Relaxed structures: InGa2BAs4

In InGa2BAs4, every As atom was replaced by N, P or Sb. Each began in the structure of InGa2BAs4, and the atoms and the lattice relaxed within its symmetry.

InGa2BAs4 (Pm), relaxed in r2SCAN:
{"group": "Pm", "cell": {"a": 6.843, "b": 3.918, "c": 6.907, "beta": 110.35}, "sites": [["As", "1a", 0.1541, 0, 0.3849], ["As", "1a", 0.6206, 0, 0.8294], ["As", "1b", 0.1116, 0.5, 0.8712], ["As", "1b", 0.6109, 0.5, 0.4051], ["B", "1a", 0.4967, 0, 0.5038], ["Ga", "1a", 0.9987, 0, 0.9993], ["Ga", "1b", 0.0019, 0.5, 0.502], ["In", "1b", 0.5055, 0.5, 0.0043]]}

InGa2BAs4 (Pm), relaxed in PBEsol:
{"group": "Pm", "cell": {"a": 6.818, "b": 3.9, "c": 6.889, "beta": 110.3}, "sites": [["As", "1a", 0.1555, 0, 0.3853], ["As", "1a", 0.6201, 0, 0.8275], ["As", "1b", 0.1121, 0.5, 0.871], ["As", "1b", 0.6096, 0.5, 0.4065], ["B", "1a", 0.4963, 0, 0.5026], ["Ga", "1a", 0.9987, 0, 0.0003], ["Ga", "1b", 0.0012, 0.5, 0.5014], ["In", "1b", 0.5065, 0.5, 0.0054]]}

InGa2BAs4 (Pm), relaxed in HISS:
{"group": "Pm", "cell": {"a": 6.803, "b": 3.89, "c": 6.863, "beta": 110.34}, "sites": [["As", "1a", 0.1547, 0, 0.3853], ["As", "1a", 0.6207, 0, 0.8302], ["As", "1b", 0.1117, 0.5, 0.8712], ["As", "1b", 0.6105, 0.5, 0.4046], ["B", "1a", 0.4971, 0, 0.5035], ["Ga", "1a", 0.9988, 0, 0.9998], ["Ga", "1b", 0.0019, 0.5, 0.502], ["In", "1b", 0.5046, 0.5, 0.0035]]}

InGa2BAs4 (Pm), relaxed in HSE06:
{"group": "Pm", "cell": {"a": 6.847, "b": 3.915, "c": 6.909, "beta": 110.35}, "sites": [["As", "1a", 0.1557, 0, 0.3856], ["As", "1a", 0.6201, 0, 0.829], ["As", "1b", 0.1118, 0.5, 0.8713], ["As", "1b", 0.61, 0.5, 0.4051], ["B", "1a", 0.4968, 0, 0.5034], ["Ga", "1a", 0.9987, 0, 0.9999], ["Ga", "1b", 0.002, 0.5, 0.5019], ["In", "1b", 0.505, 0.5, 0.0038]]}

InGa2BN4 (Pm), unstable to distortion according to a learned potential, relaxed in r2SCAN:
{"group": "Pm", "cell": {"a": 5.41, "b": 3.132, "c": 5.49, "beta": 110.75}, "sites": [["B", "1a", 0.4926, 0, 0.5138], ["Ga", "1a", 0.0002, 0, 0.9962], ["Ga", "1b", 0.0025, 0.5, 0.5038], ["In", "1b", 0.5092, 0.5, 0.0053], ["N", "1a", 0.1647, 0, 0.3889], ["N", "1a", 0.6179, 0, 0.809], ["N", "1b", 0.1039, 0.5, 0.87], ["N", "1b", 0.6089, 0.5, 0.4131]]}

InGa2BN4 (Pm), unstable to distortion according to a learned potential, relaxed in PBEsol:
{"group": "Pm", "cell": {"a": 5.403, "b": 3.118, "c": 5.488, "beta": 110.76}, "sites": [["B", "1a", 0.4928, 0, 0.512], ["Ga", "1a", 0, 0, 0.9972], ["Ga", "1b", 0.0025, 0.5, 0.5035], ["In", "1b", 0.5096, 0.5, 0.006], ["N", "1a", 0.1658, 0, 0.3889], ["N", "1a", 0.6178, 0, 0.8083], ["N", "1b", 0.1044, 0.5, 0.8697], ["N", "1b", 0.6071, 0.5, 0.4143]]}

InGa2BN4 (Pm), unstable to distortion according to a learned potential, relaxed in HISS:
{"group": "Pm", "cell": {"a": 5.37, "b": 3.105, "c": 5.437, "beta": 110.68}, "sites": [["B", "1a", 0.4939, 0, 0.5133], ["Ga", "1a", 0.9999, 0, 0.9962], ["Ga", "1b", 0.0029, 0.5, 0.5039], ["In", "1b", 0.5077, 0.5, 0.0041], ["N", "1a", 0.1637, 0, 0.3885], ["N", "1a", 0.6184, 0, 0.812], ["N", "1b", 0.1046, 0.5, 0.8703], ["N", "1b", 0.6089, 0.5, 0.4117]]}

InGa2BN4 (Pm), unstable to distortion according to a learned potential, relaxed in HSE06:
{"group": "Pm", "cell": {"a": 5.401, "b": 3.126, "c": 5.473, "beta": 110.68}, "sites": [["B", "1a", 0.493, 0, 0.5132], ["Ga", "1a", 0, 0, 0.9964], ["Ga", "1b", 0.0029, 0.5, 0.5039], ["In", "1b", 0.5082, 0.5, 0.0045], ["N", "1a", 0.1654, 0, 0.3891], ["N", "1a", 0.6178, 0, 0.8101], ["N", "1b", 0.1043, 0.5, 0.8703], ["N", "1b", 0.6084, 0.5, 0.4127]]}

InGa2BP4 (Pm), relaxed in r2SCAN:
{"group": "Pm", "cell": {"a": 6.572, "b": 3.76, "c": 6.643, "beta": 110.46}, "sites": [["B", "1a", 0.4965, 0, 0.5041], ["Ga", "1a", 0.9986, 0, 0.9996], ["Ga", "1b", 0.002, 0.5, 0.5022], ["In", "1b", 0.5062, 0.5, 0.0046], ["P", "1a", 0.156, 0, 0.3856], ["P", "1a", 0.6203, 0, 0.8261], ["P", "1b", 0.1105, 0.5, 0.871], ["P", "1b", 0.6099, 0.5, 0.4067]]}

InGa2BP4 (Pm), relaxed in HISS:
{"group": "Pm", "cell": {"a": 6.539, "b": 3.736, "c": 6.604, "beta": 110.45}, "sites": [["B", "1a", 0.4969, 0, 0.5036], ["Ga", "1a", 0.9986, 0, 0], ["Ga", "1b", 0.002, 0.5, 0.5021], ["In", "1b", 0.5053, 0.5, 0.004], ["P", "1a", 0.1565, 0, 0.3859], ["P", "1a", 0.6203, 0, 0.8272], ["P", "1b", 0.1107, 0.5, 0.871], ["P", "1b", 0.6096, 0.5, 0.4062]]}

InGa2BSb4 (Pm), relaxed in PBEsol:
{"group": "Pm", "cell": {"a": 7.367, "b": 4.208, "c": 7.433, "beta": 110.15}, "sites": [["B", "1a", 0.4968, 0, 0.5006], ["Ga", "1a", 0.9987, 0, 0.0016], ["Ga", "1b", 0.9997, 0.5, 0.4999], ["In", "1b", 0.5065, 0.5, 0.0062], ["Sb", "1a", 0.1533, 0, 0.3849], ["Sb", "1a", 0.6204, 0, 0.8319], ["Sb", "1b", 0.1144, 0.5, 0.8708], ["Sb", "1b", 0.6102, 0.5, 0.4042]]}

InGa2BSb4 (Pm), relaxed in HISS:
{"group": "Pm", "cell": {"a": 7.349, "b": 4.204, "c": 7.41, "beta": 110.16}, "sites": [["B", "1a", 0.4974, 0, 0.5018], ["Ga", "1a", 0.9986, 0, 0.0007], ["Ga", "1b", 0.0011, 0.5, 0.5012], ["In", "1b", 0.5046, 0.5, 0.0037], ["Sb", "1a", 0.1524, 0, 0.3847], ["Sb", "1a", 0.6206, 0, 0.8344], ["Sb", "1b", 0.1139, 0.5, 0.8716], ["Sb", "1b", 0.6113, 0.5, 0.4019]]}

InGa2BSb4 (Pm), relaxed in HSE06:
{"group": "Pm", "cell": {"a": 7.396, "b": 4.229, "c": 7.459, "beta": 110.17}, "sites": [["B", "1a", 0.4973, 0, 0.5017], ["Ga", "1a", 0.9985, 0, 0.0009], ["Ga", "1b", 0.001, 0.5, 0.501], ["In", "1b", 0.5049, 0.5, 0.0041], ["Sb", "1a", 0.1534, 0, 0.385], ["Sb", "1a", 0.6202, 0, 0.8333], ["Sb", "1b", 0.1139, 0.5, 0.8715], ["Sb", "1b", 0.6107, 0.5, 0.4025]]}

InGa2BP4 (Pm), held on the lattice of InGa2BAs4, relaxed in r2SCAN:
{"group": "Pm", "cell": {"a": 6.842, "b": 3.919, "c": 6.905, "beta": 110.33}, "sites": [["B", "1a", 0.496, 0, 0.5087], ["Ga", "1a", 0.9984, 0, 0.9952], ["Ga", "1b", 0.0049, 0.5, 0.5048], ["In", "1b", 0.5024, 0.5, 0.0009], ["P", "1a", 0.1573, 0, 0.387], ["P", "1a", 0.6193, 0, 0.8275], ["P", "1b", 0.1105, 0.5, 0.8711], ["P", "1b", 0.6112, 0.5, 0.4047]]}

InGa2BP4 (Pm), held on the lattice of InGa2BAs4, relaxed in PBEsol:
{"group": "Pm", "cell": {"a": 6.815, "b": 3.901, "c": 6.886, "beta": 110.24}, "sites": [["B", "1a", 0.4957, 0, 0.5075], ["Ga", "1a", 0.9983, 0, 0.9962], ["Ga", "1b", 0.0049, 0.5, 0.5046], ["In", "1b", 0.5028, 0.5, 0.0013], ["P", "1a", 0.1593, 0, 0.3875], ["P", "1a", 0.6186, 0, 0.8259], ["P", "1b", 0.1107, 0.5, 0.8712], ["P", "1b", 0.6097, 0.5, 0.4059]]}

InGa2BP4 (Pm), held on the lattice of InGa2BAs4, relaxed in HISS:
{"group": "Pm", "cell": {"a": 6.8, "b": 3.891, "c": 6.862, "beta": 110.32}, "sites": [["B", "1a", 0.4963, 0, 0.5078], ["Ga", "1a", 0.9985, 0, 0.9958], ["Ga", "1b", 0.0049, 0.5, 0.5047], ["In", "1b", 0.5019, 0.5, 0.0005], ["P", "1a", 0.1571, 0, 0.3868], ["P", "1a", 0.6195, 0, 0.8289], ["P", "1b", 0.111, 0.5, 0.8712], ["P", "1b", 0.6108, 0.5, 0.4043]]}

InGa2BP4 (Pm), held on the lattice of InGa2BAs4, relaxed in HSE06:
{"group": "Pm", "cell": {"a": 6.844, "b": 3.916, "c": 6.907, "beta": 110.32}, "sites": [["B", "1a", 0.4958, 0, 0.5081], ["Ga", "1a", 0.9984, 0, 0.9957], ["Ga", "1b", 0.0052, 0.5, 0.5048], ["In", "1b", 0.5021, 0.5, 0.0005], ["P", "1a", 0.1587, 0, 0.3873], ["P", "1a", 0.6188, 0, 0.8274], ["P", "1b", 0.111, 0.5, 0.8713], ["P", "1b", 0.6101, 0.5, 0.4049]]}
